Ti7Cu (I4/mmm)

This crystal was built from V7Pd (I4/mmm) by replacing Pd by Cu, then replacing V by Ti.

VASP relaxed the cell in r2SCAN, with PBE PAW potentials (Ti_sv, Cu), a 500 eV cutoff, Gaussian smearing of 0.1 eV. A copy was also relaxed with PBEsol (VASP) and the machine-learned potential PET-OMat-S.

Computing times, on virtual CPUs of a shared AMD EPYC server
Method | k-points | One run
r2SCAN (VASP) | 10×10×10 | not given
r2SCAN (GPAW) | 10×10×10 | 33 min on 8 CPUs
PBEsol (VASP) | 10×10×10 | not given
PET-OMat-S | n/a | under 1 s on 1 CPU
One run is the wall time to compute the 8-atom cell from scratch, at fixed geometry with those k-points, plus any analysis of its bands, orbitals and charges, which differs between methods.

The cell's proportions changed by 41% as it relaxed. The density of states is a broadened average over interpolated bands, and can be 20% or more from the value at the Fermi level itself.

{"space_group": "I4/mmm (No. 139)", "abc_angstrom": [4.02, 4.02, 16.308], "angles": [90, 90, 90], "sites": [["Ti", "2a", 0, 0, 0], ["Ti", "4e", 0, 0, 0.2485], ["Ti", "8g", 0, 0.5, 0.1223], ["Cu", "2b", 0, 0, 0.5]]}

At 0 K, PET-OMat-S finds a vibration that is very soft or unstable. In r2SCAN it is unstable against its elements.

Property | r2SCAN | PBEsol | PET-OMat-S
Formation energy (eV/atom) | 0.045 | 0.023 | 0.023
Volume per atom (Å³) | 16.47 | 15.84 | 16.50
Bulk modulus (GPa) | n/a | n/a | 104
Density of states at E_F (states/eV per atom) | 1.30 | 1.33 | n/a

It has no band gap in r2SCAN, and the states at the Fermi level are mainly Ti d.